Crystal record: Sn5C4Si3 (P3m1)

Sn5C4Si3 was modelled from Sn5Ge4Si3 (P3m1; itself made from Ge by substitution) by replacing Ge by C.

r2SCAN: meta-GGA DFT (our DFT code), gave the structure
PBEsol: plane-wave DFT (our DFT code), relaxed for itself
PET-MAD-S 1.6: machine-learned potential, relaxed for itself

Computing times, on virtual CPUs of a shared AMD EPYC server
Method | k-points | One run
r2SCAN (our DFT code) | 9×9×2 | 69 s on 1 CPU
PBEsol (our DFT code) | 9×9×2 | 55 s on 1 CPU
r2SCAN+rVV10 (our DFT code) | 9×9×2 | 2.3 min on 2 CPUs
SCAN+rVV10 (VASP) | 9×9×2 | not given
HSE06 (VASP) | 5×5×1 | not given
HSEsol (VASP) | 5×5×1 | not given
PET-MAD-S 1.6 | n/a | under 1 s on 1 CPU
One run is the wall time to compute the 12-atom cell from scratch, at fixed geometry with those k-points, plus any analysis of its bands, orbitals and charges, which differs between methods.

An atom moved by 1.7 Å as the cell relaxed, so its bonds may not be those that it was built with. The cell's proportions changed by 40% as it relaxed. A machine-learned potential finds that this structure, once disturbed, distorts and gains at least 66 meV per atom. r2SCAN: This metal's phonons change too much with the k-mesh or smearing to give. The formation energy's elemental references include diamond-cubic C. The density of states is a broadened average over interpolated bands, and can be 20% or more from the value at the Fermi level itself.

The crystal is trigonal (P3m1). Its primitive cell in POSCAR format:
Sn5C4Si3
1.0
3.2618 0 0
-1.6309 2.8248 0
0 0 23.3197
Si C Sn
3 4 5
Direct
0 0 0.0577
0.6667 0.3333 0.6973
0 0 0.8046
0 0 0.545
0 0 0.7229
0.6667 0.3333 0.8326
0.6667 0.3333 0.8993
0 0 0.9441
0.6667 0.3333 0.1632
0.6667 0.3333 0.2975
0 0 0.4518
0.6667 0.3333 0.584

Property | Method and value
Formation energy (eV/atom) | r2SCAN gives 0.526, PBEsol gives 0.470, PET-MAD-S 1.6 gives 0.529
Volume per atom (Å³) | r2SCAN gives 17.91, PBEsol gives 17.37, PET-MAD-S 1.6 gives 17.53
Density of states within 0.4 eV of E_F (states/eV per atom) | r2SCAN gives 0.25, PBEsol gives 0.28

It has no band gap in r2SCAN, and the states at the Fermi level are mainly Sn p and C p.

At 0 K, PBEsol finds it unstable, with imaginary vibration at the zone centre (down to 26i cm⁻¹). In r2SCAN it is unstable against its elements.